Relaxed structures: HfTiSi2

In HfTiSi2, one Hf atom in 8 was replaced by V, Mn or Nb. All runs used one cell of 32 atoms, in which the atoms and the lattice relaxed.

V substituting for Hf in HfTiSi2 (P21/m), 1 in 8, relaxed in PBE:
32
Lattice="-5.0747 0 6.6741 5.1624 0 6.741 5.1186 7.3985 0.0335" pbc="T T T"
Hf 3.226 4.627 2.197
Si 0.715 0.908 3.022
Si -0.667 2.788 3.674
Si 4.452 2.761 3.708
Si 4.348 6.474 3.769
Hf 1.942 2.762 4.546
V 1.92 6.474 4.555
Hf 7.044 6.474 4.593
Ti -0.607 0.936 5.514
Ti -0.612 4.62 5.531
Ti 4.512 4.613 5.548
Ti 4.506 0.928 5.565
Si -3.281 0.879 6.374
Si 1.837 4.669 6.407
Si 1.835 0.93 6.479
Si 6.953 4.618 6.512
Si -1.753 2.76 6.943
Si 3.363 6.474 6.921
Si 3.365 2.789 6.977
Si 8.481 6.474 7.014
Ti 0.704 2.783 7.896
Ti 5.823 2.766 7.929
Ti 0.682 6.474 7.879
Ti 5.816 6.474 7.929
Hf -1.832 0.895 8.855
Hf 3.27 0.922 8.905
Hf 3.287 4.654 8.888
Si 0.758 4.64 9.73
Si 0.795 0.887 9.785
Si 5.913 4.662 9.818
Si 4.519 6.474 10.463
Hf 1.986 2.787 11.254

Mn substituting for Hf in HfTiSi2 (P21/m), 1 in 8, spin-polarized, relaxed in PBE:
32
Lattice="-5.0642 0 6.6785 5.1688 0 6.7586 5.1165 7.4048 0.04" pbc="T T T"
Hf 3.23 4.639 2.199
Si 0.718 0.908 3.03
Si -0.663 2.791 3.671
Si 4.454 2.762 3.711
Si 4.355 6.479 3.773
Hf 1.944 2.749 4.557
Mn 1.933 6.479 4.571
Hf 7.04 6.479 4.607
Ti -0.597 0.939 5.522
Ti -0.603 4.62 5.536
Ti 4.513 0.933 5.576
Ti 4.519 4.614 5.562
Si -3.263 0.878 6.372
Si 1.853 4.676 6.412
Si 1.839 0.929 6.498
Si 6.955 4.624 6.538
Si 3.387 6.479 6.942
Si -1.754 2.766 6.951
Si 3.363 2.787 6.991
Si 8.488 6.479 7.03
Ti 0.7 2.791 7.911
Ti 0.687 6.479 7.911
Ti 5.819 6.479 7.945
Ti 5.817 2.763 7.951
Hf -1.816 0.893 8.862
Hf 3.282 0.914 8.918
Hf 3.3 4.66 8.902
Si 0.771 4.646 9.749
Si 0.815 0.886 9.815
Si 5.932 4.668 9.855
Si 4.524 6.479 10.489
Hf 1.997 2.805 11.276

Nb substituting for Hf in HfTiSi2 (P21/m), 1 in 8, relaxed in PBE:
32
Lattice="-5.0858 0 6.6928 5.1816 0 6.766 5.1337 7.4104 0.0366" pbc="T T T"
Hf 3.238 4.633 2.203
Si 0.725 0.92 3.033
Si -0.675 2.783 3.694
Si 4.459 2.775 3.73
Si 4.421 6.484 3.753
Hf 1.944 2.778 4.566
Nb 1.937 6.484 4.568
Hf 7.073 6.484 4.61
Ti -0.607 0.929 5.535
Ti -0.609 4.63 5.542
Ti 4.525 0.928 5.579
Ti 4.527 4.629 5.571
Si -3.29 0.908 6.435
Si 1.844 0.93 6.497
Si 1.844 4.65 6.472
Si 6.978 4.628 6.534
Si -1.748 2.772 6.963
Si 3.385 2.786 7
Si 3.379 6.484 6.978
Si 8.515 6.484 7.038
Ti 0.708 2.783 7.921
Ti 0.694 6.484 7.909
Ti 5.841 2.775 7.958
Ti 5.841 6.484 7.959
Hf -1.838 0.913 8.887
Hf 3.286 0.924 8.932
Hf 3.295 4.645 8.924
Si 0.781 0.915 9.782
Si 0.772 4.638 9.762
Si 5.915 4.643 9.818
Si 4.52 6.484 10.477
Hf 1.992 2.78 11.296
